CsKCd2SbAs (P1)

CsKCd2SbAs was modelled from CsRbCd2Sb2 (P4mm) by replacing 50% of the Sb by As in an ordered pattern, then rearranging the As and Sb atoms into a pattern of space group P1, then replacing Rb by K.

How was it computed?
Structure relaxed by HSE06 in a DFT program. Relaxed separately: r2SCAN and the machine-learned potential MACE-MPA-0.

Computing times, on virtual CPUs of a shared AMD EPYC server
Method | k-points | One run
HSE06 | 3×3×3 | 2.7 min on 12 CPUs
r2SCAN | 4×4×4 | 2.1 min on 12 CPUs
MACE-MPA-0 | n/a | under 1 s on 1 CPU
One run is the wall time to compute the 24-atom cell from scratch, at fixed geometry with those k-points, plus any analysis of its bands, orbitals and charges, which differs between methods. Semilocal runs correct the energies, forces and stresses of HSE06 for a coarse k-mesh, and a single run's time leaves them out.

Spin-orbit coupling is left out of the properties listed below, though the crystal holds Sb.

What does the calculation predict?
Method | Band gap (eV) | Formation energy (eV/atom) | Volume per atom (Å³)
HSE06 | 0.61 | −0.473 | 33.16
r2SCAN | 0.30 | −0.520 | 32.96
MACE-MPA-0 | n/a | −0.406 | 34.26

PBEsol in a DFT program disagrees on the band gap, giving 0.00 eV.

Where are the atoms?
The crystal is triclinic (P1). Its primitive cell in POSCAR format:
CsKCd2SbAs
1.0
9.5075 -0.02 -0.0051
0.0095 9.5072 -0.0045
-0.0093 -4.7576 8.8079
K Cd As Sb Cs
4 8 4 4 4
Direct
0.7454 0.9227 0.336
0.2544 0.414 0.3388
0.7453 0.4208 0.3522
0.2544 0.9236 0.3377
0.2514 0.3257 0.6498
0.7433 0.8308 0.6497
0.748 0.3199 0.6503
0.2579 0.8234 0.6495
0.002 0.5694 0.6518
0.5043 0.0746 0.6482
0.9947 0.0802 0.6487
0.4981 0.5751 0.6509
0.9996 0.2338 0.4668
0.5004 0.7315 0.4647
0.4997 0.2334 0.4661
0.7489 0.1629 0.8251
0.0005 0.7251 0.452
0.251 0.6753 0.8501
0.7493 0.6721 0.8426
0.2507 0.1706 0.8416
0.9925 0.017 0.0166
0.5079 0.503 0.0219
0.508 0.0183 0.019
0.9923 0.4978 0.0117